Relaxed structures: Fe6Co4NiPd

In Fe6Co4NiPd, every Pd atom was replaced by Mn or Pt. Each began in the structure of Fe6Co4NiPd, and the atoms and the lattice relaxed within its symmetry.

Fe6Co4NiPd (C2/m), spin-polarized, relaxed in PBEsol:
{"group": "C2/m", "cell": {"a": 7.722, "b": 6.191, "c": 6.056, "beta": 108.54}, "sites": [["Co", "4i", 0.1667, 0, 0.6689], ["Co", "4i", 0.1685, 0.5, 0.6731], ["Fe", "4e", 0.25, 0.25, 0], ["Fe", "8j", 0.0859, 0.2586, 0.3429], ["Ni", "2b", 0, 0.5, 0], ["Pd", "2a", 0, 0, 0]]}

Fe6Co4NiPd (C2/m), spin-polarized, relaxed in HSE06 (doubtful: it relaxed to a cell whose proportions differ from the given one's by over 8%):
{"group": "C2/m", "cell": {"a": 8.286, "b": 5.839, "c": 6.506, "beta": 108.49}, "sites": [["Co", "4i", 0.1665, 0, 0.6691], ["Co", "4i", 0.1682, 0.5, 0.6709], ["Fe", "4e", 0.25, 0.25, 0], ["Fe", "8j", 0.0866, 0.2571, 0.3453], ["Ni", "2b", 0, 0.5, 0], ["Pd", "2a", 0, 0, 0]]}

Fe6Co4MnNi (C2/m), spin-polarized, relaxed in r2SCAN:
{"group": "C2/m", "cell": {"a": 8.054, "b": 5.706, "c": 6.378, "beta": 108.46}, "sites": [["Co", "4i", 0.1666, 0.5, 0.6685], ["Co", "4i", 0.1679, 0, 0.6686], ["Fe", "4e", 0.25, 0.25, 0], ["Fe", "8j", 0.0849, 0.2502, 0.34], ["Mn", "2a", 0, 0, 0], ["Ni", "2b", 0, 0.5, 0]]}

Fe6Co4NiPt (C2/m), spin-polarized, unstable to distortion according to a learned potential, relaxed in PBEsol (doubtful):
{"group": "C2/m", "cell": {"a": 7.699, "b": 6.262, "c": 6.028, "beta": 108.53}, "sites": [["Co", "4i", 0.1674, 0, 0.6688], ["Co", "4i", 0.1677, 0.5, 0.6726], ["Fe", "4e", 0.25, 0.25, 0], ["Fe", "8j", 0.086, 0.2591, 0.3433], ["Ni", "2b", 0, 0.5, 0], ["Pt", "2a", 0, 0, 0]]}

Fe6Co4NiPt (C2/m), spin-polarized, unstable to distortion according to a learned potential, relaxed in r2SCAN (doubtful: it relaxed to a cell whose proportions differ from the given one's by over 8%):
{"group": "C2/m", "cell": {"a": 8.059, "b": 5.897, "c": 6.355, "beta": 108.37}, "sites": [["Co", "4i", 0.1671, 0, 0.6693], ["Co", "4i", 0.1676, 0.5, 0.671], ["Fe", "4e", 0.25, 0.25, 0], ["Fe", "8j", 0.0864, 0.2575, 0.3446], ["Ni", "2b", 0, 0.5, 0], ["Pt", "2a", 0, 0, 0]]}
